ZrW2TaSi4 (C2/m)

This crystal was modelled from ZrW2MoC4 (C2/m; itself made from TaNbC2 by substitution) by replacing C by Si, then replacing Mo by Ta.

How was it computed?
GPAW relaxed the cell in PBEsol, with GPAW's PBE PAW data sets, plane waves to 550 eV, Gaussian smearing of 0.1 eV. That geometry also served for the hybrid HSE06 (VASP) and MVS (VASP). A copy was also relaxed with the machine-learned potential PET-OMat-S.

Computing times, on virtual CPUs of a shared Intel Xeon server
Method | k-points | One run
PBEsol (GPAW) | 9×9×6 | 2.1 min on 6 CPUs
r2SCAN (Quantum ESPRESSO) | 9×9×6 | not given
MVS (VASP) | 9×9×6 | not given
HSE06 (VASP) | 8×8×6 | not given
PET-OMat-S | n/a | under 1 s on 1 CPU
One run is the wall time to compute the 8-atom cell from scratch, at fixed geometry with those k-points, plus any analysis of its bands, orbitals and charges, which differs between methods. HSE06 (VASP) takes its exact exchange from every second k-point along each axis.

A machine-learned potential finds that this structure, once disturbed, distorts and gains at least 151 meV per atom. HSE06 tends to make a metal's bands too wide and its moments too large, so a GGA is often nearer to measurement. MVS is the meta-GGA “made very simple”, a forerunner of SCAN. The density of states is a broadened average over interpolated bands, and can be 20% or more from the value at the Fermi level itself.

What does the calculation predict?
Property | Method and value
Formation energy (eV/atom) | PBEsol gives −0.149, PET-OMat-S gives −0.074
Volume per atom (Å³) | PBEsol gives 15.54, PET-OMat-S gives 15.89
Bulk modulus (GPa) | PET-OMat-S gives 167
Density of states at E_F (states/eV per atom) | PBEsol gives 0.59, HSE06 gives 0.41, MVS gives 0.52

It has no band gap in PBEsol, and the states at the Fermi level are mainly W d and Ta d. It has none in HSE06 either.

What is known of its stability?
At 0 K, PET-OMat-S finds a vibration that is very soft or unstable.

Where are the atoms?
The crystal is monoclinic (C2/m). Its primitive cell in fractional coordinates:
a, b, c = 4.697, 4.697, 6.914 Å; α, β, γ = 97.73°, 97.73°, 55.53°
Si 0.8262 0.8262 0.1119
Si 0.1738 0.1738 0.8881
Si 0.3798 0.3798 0.6278
Si 0.6202 0.6202 0.3722
Zr 0.5 0.5 0
Ta 0 0 0.5
W 0.7303 0.7303 0.7269
W 0.2697 0.2697 0.2731